Tetragonal Y2ZrInO from first principles

The starting structure is a calculated one from the Alexandria database (agm001624796).

Method
Our DFT code relaxed the cell in r2SCAN, with our DFT code's soft PAW datasets, plane waves to 500 eV, Gaussian smearing of 0.1 eV. A copy was also relaxed with PBEsol (our DFT code).

Computing times, on virtual CPUs of a shared Intel Xeon server
Method | k-points | One run
r2SCAN (our DFT code) | 8×8×8 | 49 s on 1 CPU
r2SCAN (VASP) | 8×8×8 | not given
PBEsol (our DFT code) | 8×8×8 | 29 s on 1 CPU
mBEEF (VASP) | 8×8×8 | not given
r2SCAN (our DFT code, second run) | 8×8×8 | 34 s on 1 CPU
HSE06 (our DFT code) | 7×7×7 | 40 s on 4 CPUs
HSEsol+SOC (our DFT code) | 7×7×7 | 1.7 min on 12 CPUs
One run is the wall time to compute the 5-atom cell from scratch, at fixed geometry with those k-points, plus any analysis of its bands, orbitals and charges, which differs between methods.

The plasma energy is the unscreened one, from the bands' slopes on the Fermi surface, which was sampled on a fine grid of its own, and not on the k-mesh. It is not the plasmon's energy, which is shifted by transitions between bands. Among metals that have been measured, Drude fits to optical data mostly come within 10% of such values for simple and noble metals. They are up to about 40% lower for transition metals and their compounds, and lower still for strongly correlated ones. The mean over directions is a root mean square. The product ρλ of resistivity and mean free path follows from the Fermi surface alone, which was sampled on a fine grid of its own, and not on the k-mesh. It assumes one mean free path λ for all electrons, and gives neither ρ nor λ by itself. The smaller it is, the less resistivity a thin film's or wire's surfaces add. As a guide to real films it is rough: among metals that have been measured, fits to resistivity against thickness match it for some, and are larger for most, at times tenfold. The mean over directions is a harmonic one.

Structure
The crystal is tetragonal (P4/mmm). Its primitive cell in extended XYZ format, in Å:
5
Lattice="4.8389 0 0 0 4.8389 0 0 0 4.4033" pbc="T T T"
O 0 0 2.202
Y 0 2.419 2.202
Y 2.419 0 2.202
Zr 0 0 0
In 2.419 2.419 0

Stability
At 0 K, PBEsol finds no imaginary vibration in a supercell of 135 atoms, though the machine-learned potential MACE-MPA-0 finds it unstable, with imaginary vibration in a supercell of 40 atoms (down to 27i cm⁻¹).

Properties
Property | r2SCAN | PBEsol
Formation energy (eV/atom) | −1.454 | −1.413
Volume per atom (Å³) | 20.62 | 19.93
Drude plasma energy (mean over directions), in eV | 3.26 | 3.40
Resistivity times mean free path, ρλ (mean over directions), in 10⁻¹⁶ Ω m² | 21.3 | 17.7

It has no band gap in r2SCAN, and the states at the Fermi level are mainly Y d and Zr d. It has none in HSE06 or HSEsol+SOC either.